Relaxed structures: Mg3Ir2RhSn3

One point defect at a time was put into Mg3Ir2RhSn3: Ir vacancy; Rh interstitial. The perfect cell has 27 atoms. Its lattice was held, and the atoms relaxed.

A neutral Ir vacancy in Mg3Ir2RhSn3 (P-62m), 27-atom cell, relaxed in r2SCAN:
{"group": "P-6", "cell": {"a": 7.539, "c": 9.804}, "sites": [["Ir", "1c", "1/3", "2/3", 0], ["Ir", "2h", "1/3", "2/3", 0.3303], ["Ir", "2i", "2/3", "1/3", 0.3492], ["Mg", "3k", 0.014, 0.6244, 0.5], ["Mg", "6l", 0.3895, 0.3867, 0.1731], ["Rh", "1b", 0, 0, 0.5], ["Rh", "2g", 0, 0, 0.1655], ["Sn", "3j", 0.0104, 0.2876, 0], ["Sn", "6l", 0.287, 0.0033, 0.3336]]}

A neutral Ir vacancy in Mg3Ir2RhSn3 (P-62m), 27-atom cell, relaxed in PBEsol:
{"group": "P-6", "cell": {"a": 7.523, "c": 9.733}, "sites": [["Ir", "1c", "1/3", "2/3", 0], ["Ir", "2h", "1/3", "2/3", 0.3283], ["Ir", "2i", "2/3", "1/3", 0.351], ["Mg", "3k", 0.015, 0.6249, 0.5], ["Mg", "6l", 0.3906, 0.3853, 0.172], ["Rh", "1b", 0, 0, 0.5], ["Rh", "2g", 0, 0, 0.1661], ["Sn", "3j", 0.0097, 0.2872, 0], ["Sn", "6l", 0.2865, 0.0026, 0.3336]]}

A neutral Rh interstitial in Mg3Ir2RhSn3 (P-62m), 27-atom cell, relaxed in r2SCAN:
28
Lattice="7.5387 0 0 -3.7694 6.5287 0 0 0 9.8041" pbc="T T T"
Mg 1.211 2.58 0.043
Mg -2.234 4.155 0.029
Mg 0.921 6.328 0.041
Sn 2.113 0.06 1.634
Sn 6.397 1.854 1.634
Ir 3.741 2.238 1.634
Ir -0.044 4.367 1.634
Sn 2.69 4.678 1.634
Mg 1.211 2.58 3.225
Mg -2.234 4.155 3.239
Mg 0.921 6.328 3.227
Rh 7.475 0.013 3.297
Ir 3.676 2.028 4.146
Sn 2.108 0.079 4.838
Ir 0.044 4.388 4.821
Sn 6.305 1.94 4.923
Sn 2.75 4.611 4.933
Rh -0.026 0.136 6.536
Mg 1.252 2.613 6.536
Rh 3.965 2.756 6.536
Mg -1.877 4.442 6.536
Mg 0.838 6.425 6.536
Sn 6.305 1.94 8.149
Sn 2.75 4.611 8.14
Sn 2.108 0.079 8.234
Ir 0.044 4.388 8.251
Ir 3.676 2.028 8.927
Rh 7.475 0.013 9.775

A neutral Rh interstitial in Mg3Ir2RhSn3 (P-62m), 27-atom cell, relaxed in PBEsol:
28
Lattice="7.5226 0 0 -3.7613 6.5147 0 0 0 9.7325" pbc="T T T"
Mg 1.218 2.567 0.047
Mg -2.244 4.14 0.028
Mg 0.922 6.327 0.048
Sn 2.108 0.059 1.622
Sn 6.382 1.852 1.622
Ir 3.734 2.233 1.622
Ir -0.047 4.356 1.622
Sn 2.683 4.667 1.622
Mg 1.218 2.567 3.197
Mg -2.244 4.14 3.217
Mg 0.922 6.327 3.196
Rh 7.458 0.017 3.269
Ir 3.663 2.022 4.127
Sn 2.097 0.073 4.802
Ir 0.047 4.38 4.778
Sn 6.299 1.935 4.884
Sn 2.746 4.608 4.896
Rh -0.03 0.131 6.488
Mg 1.261 2.597 6.488
Rh 3.961 2.747 6.488
Mg -1.872 4.432 6.488
Mg 0.832 6.427 6.488
Sn 6.299 1.935 8.092
Sn 2.746 4.608 8.081
Sn 2.097 0.073 8.175
Ir 0.047 4.38 8.199
Ir 3.663 2.022 8.85
Rh 7.458 0.017 9.708
